Relaxed structures: NbV2W3Mo6

Films of NbV2W3Mo6 with (010) faces were cut to different thicknesses. Each has the bulk's composition, and bare surfaces. Indices refer to the conventional cell of the ordered crystal (Cmmm). The in-plane lattice was held at the bulk's, and all atoms relaxed.

NbV2W3Mo6 (Cmmm), relaxed in PBEsol:
{"group": "Cmmm", "cell": {"a": 4.438, "b": 9.366, "c": 8.776}, "sites": [["Mo", "4l", 0, 0.5, 0.2471], ["Mo", "8n", 0, 0.1682, 0.2474], ["Nb", "2a", 0, 0, 0], ["V", "4i", 0, 0.3316, 0], ["W", "2d", 0, 0, 0.5], ["W", "4j", 0, 0.3334, 0.5]]}

The (010) surface of NbV2W3Mo6 (Cmmm), 4.7 Å film, relaxed in r2SCAN:
12
Lattice="8.832 0 0 0 4.4658 0 0 0 16.1523" pbc="T T F"
Mo 2.469 2.233 6.548
Mo 6.363 2.233 6.548
W 4.416 0 6.608
V 0 0 6.786
Mo 2.214 0 8.076
Mo 6.618 0 8.076
Nb 0 2.233 8.076
W 4.416 2.233 8.076
V 0 0 9.367
W 4.416 0 9.544
Mo 2.469 2.233 9.604
Mo 6.363 2.233 9.604

The (010) surface of NbV2W3Mo6 (Cmmm), 4.7 Å film, relaxed in PBEsol:
12
Lattice="8.7761 0 0 0 4.4383 0 0 0 16.1523" pbc="T T F"
W 4.388 0 6.624
Mo 2.394 2.219 6.576
Mo 6.382 2.219 6.576
V 0 0 6.777
Mo 2.187 0 8.076
Mo 6.589 0 8.076
Nb 0 2.219 8.076
W 4.388 2.219 8.076
V 0 0 9.375
W 4.388 0 9.528
Mo 2.394 2.219 9.576
Mo 6.382 2.219 9.576

The (010) surface of NbV2W3Mo6 (Cmmm), 9.4 Å film, relaxed in r2SCAN:
24
Lattice="8.832 0 0 0 4.4658 0 0 0 20.8351" pbc="T T F"
W 4.416 0 6.535
Mo 2.6 2.233 6.528
Mo 6.232 2.233 6.528
V 0 0 6.689
Mo 2.185 0 8.013
Mo 6.647 0 8.013
Nb 0 2.233 8.026
W 4.416 2.233 8.157
V 0 0 9.628
W 4.416 0 9.644
Mo 2.163 2.233 9.67
Mo 6.669 2.233 9.67
Mo 2.163 0 11.165
Mo 6.669 0 11.165
V 0 2.233 11.207
W 4.416 2.233 11.191
W 4.416 0 12.678
Nb 0 0 12.809
Mo 2.185 2.233 12.822
Mo 6.647 2.233 12.822
V 0 2.233 14.146
Mo 2.6 0 14.307
Mo 6.232 0 14.307
W 4.416 2.233 14.3

The (010) surface of NbV2W3Mo6 (Cmmm), 9.4 Å film, relaxed in PBEsol:
24
Lattice="8.7761 0 0 0 4.4383 0 0 0 20.8351" pbc="T T F"
W 4.388 0 6.571
Mo 2.538 2.219 6.569
Mo 6.238 2.219 6.569
V 0 0 6.718
Mo 2.162 0 8.033
Mo 6.614 0 8.033
Nb 0 2.219 8.044
W 4.388 2.219 8.162
V 0 0 9.627
W 4.388 0 9.643
Mo 2.146 2.219 9.673
Mo 6.63 2.219 9.673
Mo 2.146 0 11.162
Mo 6.63 0 11.162
V 0 2.219 11.208
W 4.388 2.219 11.192
W 4.388 0 12.673
Nb 0 0 12.791
Mo 2.162 2.219 12.802
Mo 6.614 2.219 12.802
V 0 2.219 14.117
Mo 2.538 0 14.266
Mo 6.238 0 14.266
W 4.388 2.219 14.265

The (010) surface of NbV2W3Mo6 (Cmmm), 14.0 Å film, relaxed in r2SCAN:
36
Lattice="8.832 0 0 0 4.4658 0 0 0 25.5179" pbc="T T F"
W 4.416 0 6.517
Mo 2.645 2.233 6.496
Mo 6.187 2.233 6.496
V 0 0 6.665
Mo 2.188 0 8.003
Mo 6.644 0 8.003
Nb 0 2.233 7.976
W 4.416 2.233 8.168
V 0 0 9.6
Mo 2.162 2.233 9.641
Mo 6.67 2.233 9.641
W 4.416 0 9.666
Mo 2.178 0 11.171
Mo 6.654 0 11.171
V 0 2.233 11.151
W 4.416 2.233 11.217
Nb 0 0 12.759
W 4.416 0 12.759
Mo 2.171 2.233 12.759
Mo 6.661 2.233 12.759
Mo 2.178 0 14.347
Mo 6.654 0 14.347
W 4.416 2.233 14.301
V 0 2.233 14.366
V 0 0 15.918
W 4.416 0 15.852
Mo 2.162 2.233 15.877
Mo 6.67 2.233 15.877
W 4.416 2.233 17.349
Mo 2.188 0 17.515
Mo 6.644 0 17.515
Nb 0 2.233 17.542
V 0 0 18.853
W 4.416 0 19.001
Mo 2.645 2.233 19.022
Mo 6.187 2.233 19.022

The (010) surface of NbV2W3Mo6 (Cmmm), 14.0 Å film, relaxed in PBEsol:
36
Lattice="8.7761 0 0 0 4.4383 0 0 0 25.5179" pbc="T T F"
W 4.388 0 6.573
Mo 2.562 2.219 6.558
Mo 6.214 2.219 6.558
V 0 0 6.713
Mo 2.167 0 8.035
Mo 6.609 0 8.035
Nb 0 2.219 8.014
W 4.388 2.219 8.176
V 0 0 9.617
W 4.388 0 9.677
Mo 2.146 2.219 9.661
Mo 6.63 2.219 9.661
Mo 2.159 0 11.183
Mo 6.617 0 11.183
V 0 2.219 11.172
W 4.388 2.219 11.226
Nb 0 0 12.759
W 4.388 0 12.759
Mo 2.151 2.219 12.759
Mo 6.625 2.219 12.759
Mo 2.159 0 14.335
Mo 6.617 0 14.335
V 0 2.219 14.346
W 4.388 2.219 14.292
W 4.388 0 15.841
V 0 0 15.901
Mo 2.146 2.219 15.856
Mo 6.63 2.219 15.856
W 4.388 2.219 17.342
Mo 2.167 0 17.483
Mo 6.609 0 17.483
Nb 0 2.219 17.504
V 0 0 18.805
W 4.388 0 18.945
Mo 2.562 2.219 18.959
Mo 6.214 2.219 18.959
